Crystal record: Ba2MnSe4 (I4/mmm)

This crystal was built from Ba2MnO4 (I4/mmm) by replacing O by Se.

r2SCAN: meta-GGA DFT (VASP), gave the structure
PBEsol: plane-wave DFT (VASP), relaxed for itself

Computing times, on virtual CPUs of a shared Intel Xeon server
Method | k-points | One run
r2SCAN (VASP) | 5×5×5 | not given
r2SCAN (GPAW) | 5×5×5 | 33 min on 8 CPUs
PBEsol (VASP) | 5×5×5 | not given
HSE06 (VASP) | 3×3×3 | not given
PBEsol+DMFT (w2dynamics) | 8×8×8 | not given
One run is the wall time to compute the 14-atom cell from scratch, at fixed geometry with those k-points, plus any analysis of its bands, orbitals and charges, which differs between methods. DMFT's k-points and times are for primitive cells, which can have fewer atoms, and one run covers its bands and all the iterations of its loop.

r2SCAN tends to overstate a metal's moments. The formation energy's elemental references include antiferromagnetic fcc Mn. The density of states is a broadened average over interpolated bands, and can be 20% or more from the value at the Fermi level itself. Bulk Ba2MnSe4 was computed with one antiparallel order, which can lower its symmetry. At its relaxed geometry under PBEsol, the parallel order ends about 130 meV per magnetic atom lower, so the moment, gap and stability given are not the ground state's.

The crystal is tetragonal (I4/mmm). Its 14-atom cell in fractional coordinates:
a, b, c = 7.018, 7.018, 8.83 Å; α, β, γ = 66.58°, 90°, 90°
Se 0.75 0.75 0
Se 0.75 0.25 0
Se 0.5 0.3414 0.3172
Se 0.5 0.6586 0.6828
Se 0.25 0.25 0
Se 0.25 0.75 0
Se 0 0.8414 0.3172
Se 0 0.1586 0.6828
Mn 0 0 0
Mn 0.5 0.5 0
Ba 0.5 0.141 0.718
Ba 0.5 0.859 0.282
Ba 0 0.641 0.718
Ba 0 0.359 0.282

Property | Method and value
Formation energy (eV/atom) | r2SCAN gives −1.554, PBEsol gives −1.294
Volume per atom (Å³) | r2SCAN gives 28.50, PBEsol gives 26.76
Density of states within 0.4 eV of E_F (states/eV per atom) | r2SCAN gives 0.69, PBEsol gives 0.61

It has no band gap in r2SCAN, and the states at the Fermi level are mainly Se p. Dynamical mean-field theory (PBEsol+DMFT in w2dynamics; U = 6.8 eV and J = 0.76 eV on Mn d; a static U of 3 eV on Se p) describes the paramagnet at 600 K. Such results depend on U and J, and some true Mott insulators stay metals. The paramagnet is a metal whose carriers scatter off the localised d electrons of Mn, so no mass enhancement is given. It has unscreened d moments of up to 3.7 μB.